Relaxed structures: Ti2AlN

The amount of Ag in Ti2AlN was varied, by putting it in place of one Al atom in cells of 32 and 16 atoms. In each cell the atoms and the lattice relaxed.

Ag substituting for Al in Ti2AlN (P63/mmc), 12.5% Ag, relaxed in r2SCAN:
{"group": "P-6m2", "cell": {"a": 5.97, "c": 13.647}, "sites": [["Ag", "1a", 0, 0, 0], ["Al", "1f", "2/3", "1/3", 0.5], ["Al", "3j", 0.5018, 0.0035, 0], ["Al", "3k", 0.1664, 0.3328, 0.5], ["N", "2h", "1/3", "2/3", 0.2505], ["N", "6n", 0.3342, 0.1671, 0.2506], ["Ti", "2g", 0, 0, 0.3352], ["Ti", "2i", "2/3", "1/3", 0.1666], ["Ti", "6n", 0.1676, 0.3352, 0.1673], ["Ti", "6n", 0.5001, 0.0003, 0.3366]]}

Ag substituting for Al in Ti2AlN (P63/mmc), 12.5% Ag, relaxed in PBEsol:
{"group": "P-6m2", "cell": {"a": 5.941, "c": 13.562}, "sites": [["Ag", "1a", 0, 0, 0], ["Al", "1f", "2/3", "1/3", 0.5], ["Al", "3j", 0.5019, 0.0039, 0], ["Al", "3k", 0.1665, 0.3331, 0.5], ["N", "2h", "1/3", "2/3", 0.2506], ["N", "6n", 0.3342, 0.1671, 0.2506], ["Ti", "2g", 0, 0, 0.3346], ["Ti", "2i", "2/3", "1/3", 0.1669], ["Ti", "6n", 0.1674, 0.3349, 0.1676], ["Ti", "6n", 0.5001, 0.0003, 0.3358]]}

Ag substituting for Al in Ti2AlN (P63/mmc), 12.5% Ag, relaxed in r2SCAN+SOC:
{"group": "P-6m2", "cell": {"a": 5.968, "c": 13.648}, "sites": [["Ag", "1a", 0, 0, 0], ["Al", "1f", "2/3", "1/3", 0.5], ["Al", "3j", 0.5017, 0.0034, 0], ["Al", "3k", 0.1664, 0.3328, 0.5], ["N", "2h", "1/3", "2/3", 0.2505], ["N", "6n", 0.3342, 0.1671, 0.2506], ["Ti", "2g", 0, 0, 0.3353], ["Ti", "2i", "2/3", "1/3", 0.1666], ["Ti", "6n", 0.1676, 0.3351, 0.1672], ["Ti", "6n", 0.5001, 0.0003, 0.3366]]}

Ag substituting for Al in Ti2AlN (P63/mmc), 12.5% Ag, relaxed in HSE06:
{"group": "P-6m2", "cell": {"a": 5.949, "c": 13.575}, "sites": [["Ag", "1a", 0, 0, 0], ["Al", "1f", "2/3", "1/3", 0.5], ["Al", "3j", 0.5016, 0.0033, 0], ["Al", "3k", 0.1664, 0.3328, 0.5], ["N", "2h", "1/3", "2/3", 0.2504], ["N", "6n", 0.3344, 0.1672, 0.2507], ["Ti", "2g", 0, 0, 0.335], ["Ti", "2i", "2/3", "1/3", 0.1673], ["Ti", "6n", 0.1676, 0.3352, 0.168], ["Ti", "6n", 0.5001, 0.0003, 0.3366]]}

Ag substituting for Al in Ti2AlN (P63/mmc), 12.5% Ag, relaxed in HISS:
{"group": "P-6m2", "cell": {"a": 5.925, "c": 13.539}, "sites": [["Ag", "1a", 0, 0, 0], ["Al", "1f", "2/3", "1/3", 0.5], ["Al", "3j", 0.5015, 0.0031, 0], ["Al", "3k", 0.1663, 0.3325, 0.5], ["N", "2h", "1/3", "2/3", 0.2502], ["N", "6n", 0.3345, 0.1673, 0.2507], ["Ti", "2g", 0, 0, 0.3353], ["Ti", "2i", "2/3", "1/3", 0.1673], ["Ti", "6n", 0.1677, 0.3354, 0.168], ["Ti", "6n", 0.5001, 0.0003, 0.337]]}

Ag substituting for Al in Ti2AlN (P63/mmc), 25% Ag, relaxed in r2SCAN:
16
Lattice="2.981 0 0 -1.4905 2.5816 0 0 0 27.3899" pbc="T T T"
Ti 1.491 0.861 1.073
Ag 0 1.721 3.424
Ti 1.491 0.861 5.774
N 0 0 6.906
Ti 0 1.721 8.076
Al 1.491 0.861 10.313
Ti 0 1.721 12.548
N 0 0 13.714
Ti 1.491 0.861 14.878
Al 0 1.721 17.119
Ti 1.491 0.861 19.36
N 0 0 20.523
Ti 0 1.721 21.689
Al 1.491 0.861 23.924
Ti 0 1.721 26.161
N 0 0 27.331

Ag substituting for Al in Ti2AlN (P63/mmc), 25% Ag, relaxed in PBEsol:
16
Lattice="2.9662 0 0 -1.4831 2.5688 0 0 0 27.1887" pbc="T T T"
Ti 1.483 0.856 1.077
Ag 0 1.713 3.399
Ti 1.483 0.856 5.72
N 0 0 6.843
Ti 0 1.713 7.996
Al 1.483 0.856 10.227
Ti 0 1.713 12.457
N 0 0 13.609
Ti 1.483 0.856 14.758
Al 0 1.713 16.993
Ti 1.483 0.856 19.228
N 0 0 20.377
Ti 0 1.713 21.529
Al 1.483 0.856 23.759
Ti 0 1.713 25.99
N 0 0 27.143

Ag substituting for Al in Ti2AlN (P63/mmc), 25% Ag, relaxed in r2SCAN+SOC:
16
Lattice="2.981 0 0 -1.4905 2.5817 0 0 0 27.3875" pbc="T T T"
Ti 1.491 0.861 1.075
Ag 0 1.721 3.423
Ti 1.491 0.861 5.772
N 0 0 6.904
Ti 0 1.721 8.074
Al 1.491 0.861 10.311
Ti 0 1.721 12.546
N 0 0 13.712
Ti 1.491 0.861 14.876
Al 0 1.721 17.117
Ti 1.491 0.861 19.358
N 0 0 20.522
Ti 0 1.721 21.688
Al 1.491 0.861 23.923
Ti 0 1.721 26.161
N 0 0 27.331

Ag substituting for Al in Ti2AlN (P63/mmc), 25% Ag, relaxed in HSE06:
16
Lattice="2.9722 0 0 -1.4861 2.574 0 0 0 27.2728" pbc="T T T"
Ti 1.486 0.858 1.038
Ag 0 1.716 3.409
Ti 1.486 0.858 5.78
N 0 0 6.89
Ti 0 1.716 8.048
Al 1.486 0.858 10.276
Ti 0 1.716 12.497
N 0 0 13.657
Ti 1.486 0.858 14.809
Al 0 1.716 17.045
Ti 1.486 0.858 19.282
N 0 0 20.434
Ti 0 1.716 21.594
Al 1.486 0.858 23.815
Ti 0 1.716 26.043
N 0 0 27.2

Ag substituting for Al in Ti2AlN (P63/mmc), 25% Ag, relaxed in HISS:
16
Lattice="2.9601 0 0 -1.4801 2.5636 0 0 0 27.2136" pbc="T T T"
Ti 1.48 0.855 1.032
Ag 0 1.709 3.402
Ti 1.48 0.855 5.772
N 0 0 6.879
Ti 0 1.709 8.04
Al 1.48 0.855 10.257
Ti 0 1.709 12.469
N 0 0 13.629
Ti 1.48 0.855 14.78
Al 0 1.709 17.009
Ti 1.48 0.855 19.237
N 0 0 20.388
Ti 0 1.709 21.548
Al 1.48 0.855 23.76
Ti 0 1.709 25.978
N 0 0 27.138
